Relaxed structures: PdAs2

In PdAs2, every Pd atom was replaced by Ni or Pt. Each began in the structure of PdAs2, and the atoms and the lattice relaxed within its symmetry.

PdAs2 (C2/c), relaxed in LAK (VASP):
{"group": "C2/c", "cell": {"a": 7.462, "b": 6.276, "c": 6.318, "beta": 119.74}, "sites": [["As", "8f", 0.1893, 0.118, 0.831], ["Pd", "4d", 0.25, 0.25, 0.5]]}

NiAs2 (C2/c), relaxed in r2SCAN (VASP):
{"group": "C2/c", "cell": {"a": 6.782, "b": 5.919, "c": 5.943, "beta": 117.4}, "sites": [["As", "8f", 0.2044, 0.1071, 0.8324], ["Ni", "4d", 0.25, 0.25, 0.5]]}

NiAs2 (C2/c), relaxed in LAK (VASP):
{"group": "C2/c", "cell": {"a": 7.109, "b": 5.988, "c": 6.029, "beta": 117.19}, "sites": [["As", "8f", 0.1961, 0.11, 0.8295], ["Ni", "4d", 0.25, 0.25, 0.5]]}

PtAs2 (C2/c), relaxed in r2SCAN (VASP):
{"group": "C2/c", "cell": {"a": 7.324, "b": 6.158, "c": 6.171, "beta": 119.98}, "sites": [["As", "8f", 0.1918, 0.1162, 0.8307], ["Pt", "4d", 0.25, 0.25, 0.5]]}

PtAs2 (C2/c), relaxed in LAK (VASP):
{"group": "C2/c", "cell": {"a": 7.58, "b": 6.178, "c": 6.222, "beta": 118.73}, "sites": [["As", "8f", 0.1865, 0.1177, 0.8282], ["Pt", "4d", 0.25, 0.25, 0.5]]}

NiAs2 (C2/c), held on the lattice of PdAs2, relaxed in r2SCAN (VASP):
{"group": "C2/c", "cell": {"a": 7.162, "b": 6.205, "c": 6.222, "beta": 120.14}, "sites": [["As", "8f", 0.1998, 0.1077, 0.8313], ["Ni", "4d", 0.25, 0.25, 0.5]]}

NiAs2 (C2/c), held on the lattice of PdAs2, relaxed in PBEsol (VASP):
{"group": "C2/c", "cell": {"a": 7.004, "b": 6.201, "c": 6.204, "beta": 120.64}, "sites": [["As", "8f", 0.2057, 0.1056, 0.3325], ["Ni", "4c", 0.25, 0.25, 0]]}

NiAs2 (C2/c), held on the lattice of PdAs2, relaxed in LDA (Quantum ESPRESSO):
{"group": "C2/c", "cell": {"a": 6.933, "b": 6.174, "c": 6.171, "beta": 120.84}, "sites": [["As", "8f", 0.2071, 0.1051, 0.333], ["Ni", "4c", 0.25, 0.25, 0]]}

NiAs2 (C2/c), held on the lattice of PdAs2, relaxed in LAK (VASP):
{"group": "C2/c", "cell": {"a": 7.461, "b": 6.277, "c": 6.318, "beta": 119.71}, "sites": [["As", "8f", 0.193, 0.1114, 0.8298], ["Ni", "4d", 0.25, 0.25, 0.5]]}
